Relaxed structures: Y6As2PS3

One point defect at a time was put into Y6As2PS3: As vacancy; Y vacancy (next to 3 As and 3 S). The perfect cell has 36 atoms. Its lattice was held, and the atoms relaxed.

A neutral As vacancy in Y6As2PS3 (P-1), 36-atom cell, relaxed in r2SCAN:
35
Lattice="1.8093 -4.0033 -7.7909 8.7107 2.0002 -0.0016 -1.8066 -8.0096 7.7931" pbc="T T T"
As 4.124 -5.993 -5.177
As 4.138 -2.017 -5.18
Y 6.914 -1.978 -4.609
S 9.608 -6.005 -3.886
S 0.922 -4.009 -3.891
Y 3.641 -7.995 -3.244
Y 3.598 -4.008 -3.236
As 6.405 -7.974 -2.587
As 6.419 -0.035 -2.609
Y 9.148 -8.003 -1.883
Y 0.47 -6.002 -1.898
Y 0.453 -2.017 -1.884
S 3.191 -6.004 -1.297
S 3.227 -2.003 -1.304
Y 5.966 -6.024 -0.579
Y 5.987 -1.991 -0.6
P 8.686 -5.998 -0.011
P 8.7 -2.014 -0.014
P 0.009 -0.002 -0.002
Y 2.686 -8.004 0.63
Y 2.71 -4 0.628
Y 2.719 -0.012 0.633
S 5.502 -8.008 1.296
S 5.49 -3.992 1.312
S 5.505 -0.018 1.281
Y -0.422 -10.017 1.894
Y 8.255 -3.993 1.882
Y 8.265 -0.008 1.893
As 2.296 -6.006 2.602
Y 5.084 -2.022 3.203
Y 5.06 -5.992 3.259
S -0.899 -8.008 3.9
Y 1.851 -8.017 4.545
S 1.409 -6.009 6.494
Y 4.21 -6.026 7.149

A neutral As vacancy in Y6As2PS3 (P-1), 36-atom cell, relaxed in PBEsol:
35
Lattice="1.7778 -3.9563 -7.6891 8.5951 1.9766 0.0069 -1.775 -7.9155 7.6913" pbc="T T T"
As 4.062 -5.924 -5.107
As 4.077 -1.993 -5.111
Y 6.828 -1.952 -4.556
S 9.474 -5.933 -3.826
S 0.906 -3.963 -3.838
Y 3.577 -7.903 -3.186
Y 3.536 -3.96 -3.186
As 6.333 -0.034 -2.571
As 6.318 -7.882 -2.548
Y 0.443 -9.887 -1.867
Y 0.478 -5.932 -1.877
Y 0.459 -1.991 -1.872
S 3.149 -5.932 -1.278
S 3.188 -1.982 -1.284
Y 5.873 -5.959 -0.555
Y 5.898 -1.962 -0.578
P 8.57 -5.927 -0.001
P 8.585 -1.99 -0.004
P 0.009 -0.002 -0.002
Y 2.664 -7.911 0.616
Y 2.688 -3.954 0.614
Y 2.697 -0.012 0.617
S 5.428 -7.914 1.284
S 5.418 -3.943 1.297
S 5.432 -0.02 1.27
Y -0.427 -9.899 1.88
Y 8.136 -3.948 1.88
Y 8.145 -0.006 1.888
As 2.268 -5.935 2.571
Y 5.007 -5.922 3.211
Y 5.027 -2.003 3.156
S -0.884 -7.914 3.849
Y 1.819 -7.922 4.5
S 1.398 -5.938 6.413
Y 4.148 -5.954 7.07

A neutral Y vacancy (next to 3 As and 3 S) in Y6As2PS3 (P-1), 36-atom cell, relaxed in r2SCAN:
35
Lattice="1.8093 -4.0033 -7.7909 8.7107 2.0002 -0.0016 -1.8066 -8.0096 7.7931" pbc="T T T"
Y 4.513 -4.001 -7.109
As 4.111 -5.997 -5.189
As 4.089 -2.03 -5.163
Y 6.834 -5.978 -4.536
Y 6.825 -2.033 -4.53
S 9.54 -2.001 -3.933
Y 3.661 -7.952 -3.255
As 6.402 -4.012 -2.597
As 6.427 0.005 -2.595
Y 0.456 -10.003 -1.887
Y 0.476 -5.977 -1.926
Y 0.493 -2.032 -1.921
S 3.212 -1.939 -1.25
S 3.208 -6.071 -1.241
Y 5.983 -5.984 -0.67
Y 5.983 -2.029 -0.673
Y 6 -10.009 -0.632
P 8.704 -6.008 -0.005
P 0.003 -3.998 -0.006
P 8.712 1.994 -0.015
Y 2.731 -3.994 0.592
Y 2.705 -8.027 0.657
S 5.509 -8.01 1.295
S 5.507 -4.002 1.292
S 5.51 -0.004 1.29
Y -0.416 -10.036 1.922
Y -0.432 -6.007 1.883
Y -0.407 -1.979 1.922
As 2.301 -5.997 2.605
Y 5.06 -6.012 3.235
S -0.898 -8.008 3.893
S -0.899 -4.004 3.89
Y 1.852 -8.056 4.541
As 4.615 -4.009 5.189
S 1.411 -6.009 6.487

A neutral Y vacancy (next to 3 As and 3 S) in Y6As2PS3 (P-1), 36-atom cell, relaxed in PBEsol:
35
Lattice="1.7778 -3.9563 -7.6891 8.5951 1.9766 0.0069 -1.775 -7.9155 7.6913" pbc="T T T"
Y 4.461 -3.955 -7.034
As 4.047 -5.899 -5.093
As 4.028 -2.035 -5.07
Y 6.757 -5.912 -4.485
Y 6.751 -2.005 -4.479
S 9.435 -1.98 -3.866
Y 3.597 -7.862 -3.197
As 6.279 -3.964 -2.569
As 6.343 0.005 -2.558
Y 0.459 -9.887 -1.874
Y 0.463 -5.91 -1.908
Y 0.495 -2.007 -1.905
S 3.158 -5.987 -1.225
S 3.175 -1.935 -1.247
Y 5.912 -9.892 -0.611
Y 5.892 -5.916 -0.643
Y 5.898 -2.002 -0.646
P 8.588 -5.937 0.002
P 0.004 -3.951 -0.005
Y 2.701 -3.939 0.591
Y 2.678 -7.94 0.65
S 5.434 -7.917 1.282
S 5.432 -3.955 1.28
S 5.438 -0.005 1.276
Y -0.42 -9.916 1.899
Y 8.158 -3.958 1.876
Y -0.414 -1.959 1.9
As 2.273 -5.925 2.574
Y 5.009 -5.941 3.189
S -0.88 -7.914 3.84
S -0.884 -3.956 3.839
Y 1.824 -7.955 4.492
As 4.558 -3.962 5.127
S 1.402 -5.937 6.405
P -1.771 -7.923 7.675
